Relaxed structures: MnZnFe4O8

One point defect at a time was put into MnZnFe4O8: Fe vacancy; Mn-on-Fe antisite; H interstitial. The perfect cell has 28 atoms. Its lattice was held, and the atoms relaxed.

A neutral Fe vacancy in MnZnFe4O8 (F-43m), 28-atom cell, spin-polarized, relaxed in PBEsol:
27
Lattice="4.0459 0 4.0459 4.0459 0 -4.0459 0 8.0918 0" pbc="T T T"
O 2.902 5.171 -1.144
Fe 5.055 1.017 -0.999
Fe 3.035 7.102 -1.011
O 3.122 0.939 -0.924
O 5.248 2.827 -0.944
O 4.95 7.163 -0.88
Zn 0.03 0.031 0.03
Zn 4.01 3.979 -0.035
O 0.818 5.146 0.818
O 4.982 0.869 0.936
O 7.089 3.206 0.893
O 3.165 7.163 0.904
Fe 3.047 1.017 1.009
Fe 7.068 5.045 0.966
Fe 5.061 7.059 1.016
O 5.14 5.158 1.094
O 6.958 6.981 1.12
O 1.227 0.882 1.227
O 3.101 2.827 1.202
Mn 6.06 2.108 2.014
Mn 1.961 6.084 1.961
O 5.166 6.981 2.912
O 2.952 1.123 2.952
O 4.939 3.206 3.044
Fe 5.012 5.045 3.022
Fe 3.053 3.074 3.053
O 3.08 4.998 3.08

A neutral Fe vacancy in MnZnFe4O8 (F-43m), 28-atom cell, spin-polarized, relaxed in r2SCAN (doubtful):
27
Lattice="4.2531 0 4.2531 4.2531 0 -4.2531 0 8.5063 0" pbc="T T T"
Fe 3.241 5.262 -3.145
Fe 5.292 1.175 -1.164
O 3.131 5.39 -1.123
Fe 3.173 7.444 -1.08
O 3.251 0.981 -1.002
O 5.457 3.062 -0.99
Fe 1.109 5.262 -1.012
O 5.225 7.44 -0.941
Zn 4.299 4.238 0.046
O 0.948 5.556 0.948
O 5.262 0.898 1.009
Fe 3.089 1.175 1.038
O 7.308 3.327 1.01
O 3.312 7.44 0.972
Fe 5.322 7.43 1.069
O 1.202 0.876 1.202
O 3.263 3.062 1.204
O 5.433 5.46 1.179
O 7.327 7.345 1.159
Mn 6.296 2.195 2.043
Mn 2.121 6.413 2.121
O 3.113 1.142 3.113
Fe 3.135 3.18 3.135
O 5.263 3.327 3.055
O 5.412 7.345 3.073
O 3.295 5.242 3.295
Zn 4.247 8.481 4.247

A neutral Mn-on-Fe antisite in MnZnFe4O8 (F-43m), 28-atom cell, spin-polarized, relaxed in PBEsol:
28
Lattice="4.0459 0 4.0459 4.0459 0 -4.0459 0 8.0918 0" pbc="T T T"
O 3.113 3.129 -3.109
O 4.959 4.974 -3.102
Mn 5.029 3.057 -3.032
Fe 3.034 5.055 -3.021
O 5.138 1.128 -2.924
Mn 6.072 6.093 -1.989
O 6.957 1.134 -1.105
O 5.148 2.942 -1.106
O 2.908 5.163 -1.107
Fe 5.039 1.011 -0.998
Fe 7.075 3.048 -0.986
Fe 0.995 5.054 -0.981
Fe 3.016 7.081 -0.999
O 3.122 0.903 -0.894
O 0.906 3.129 -0.902
O 7.175 4.962 -0.886
O 4.931 7.193 -0.896
Zn 4.042 4.067 0.027
Zn 8.067 8.085 0.006
O 4.928 0.914 0.912
O 3.12 7.192 0.915
Fe 3.018 1.01 1.023
Fe 5.034 7.097 1.018
O 2.909 2.942 1.132
O 5.157 5.184 1.142
O 6.948 6.971 1.125
Mn 6.05 1.998 2.034
O 5.141 6.97 2.932

A neutral Mn-on-Fe antisite in MnZnFe4O8 (F-43m), 28-atom cell, spin-polarized, relaxed in r2SCAN (doubtful):
28
Lattice="4.2531 0 4.2531 4.2531 0 -4.2531 0 8.5063 0" pbc="T T T"
O 3.38 3.26 -3.254
O 5.221 5.106 -3.253
Mn 5.293 3.199 -3.182
O 5.365 1.248 -3.11
O 3.104 7.372 -3.095
Mn 2.126 2.154 -2.095
Mn 6.358 6.353 -2.116
O 5.367 3.141 -1.216
O 7.337 1.167 -1.138
Fe 7.418 3.191 -1.058
O 3.078 5.401 -1.143
O 1.126 7.371 -1.119
Fe 5.301 1.053 -1.043
Fe 3.174 7.451 -1.047
O 3.283 0.97 -0.938
O 7.548 5.197 -0.926
O 5.2 7.553 -0.946
O 0.968 3.261 -0.841
Zn 8.485 0.034 0.01
Zn 4.208 4.261 -0.013
O 5.194 1.015 0.971
O 3.274 7.553 0.978
Fe 3.179 1.052 1.079
O 3.004 3.142 1.147
Fe 7.409 5.348 1.079
Fe 5.304 7.454 1.082
O 5.386 5.343 1.167
Fe 5.3 5.347 3.188

A neutral H interstitial in MnZnFe4O8 (F-43m), 28-atom cell, spin-polarized, relaxed in PBEsol:
29
Lattice="4.0459 0 4.0459 4.0459 0 -4.0459 0 8.0918 0" pbc="T T T"
Fe 3.07 5.053 -3.069
O 2.997 6.957 -2.993
O 5.196 3.165 -1.152
Fe 5.12 1.169 -1.075
O 2.928 5.186 -1.139
O 1.143 6.999 -1.141
Fe 3.037 7.116 -1.102
O 3.221 0.915 -1.017
Fe 1.024 5.064 -1.023
O 4.989 6.823 -0.941
H 4.794 5.861 -0.756
Zn 0.035 0.041 -0.036
Zn 4.005 4.048 0.041
O 5.062 0.91 0.825
O 3.259 7.222 0.79
Fe 3.124 1.013 0.921
O 7.196 3.145 0.894
O 0.935 4.948 0.862
Fe 1.015 3.045 1.007
Fe 5.152 7.112 1.01
O 1.189 1.131 1.051
O 2.938 2.915 1.106
O 5.187 5.182 1.12
Mn 2.259 5.987 1.789
Mn 6.075 2.048 2.014
O 2.993 1.128 2.855
Fe 3.038 3.043 3.029
O 4.959 3.137 3.132
O 3.184 4.946 3.111
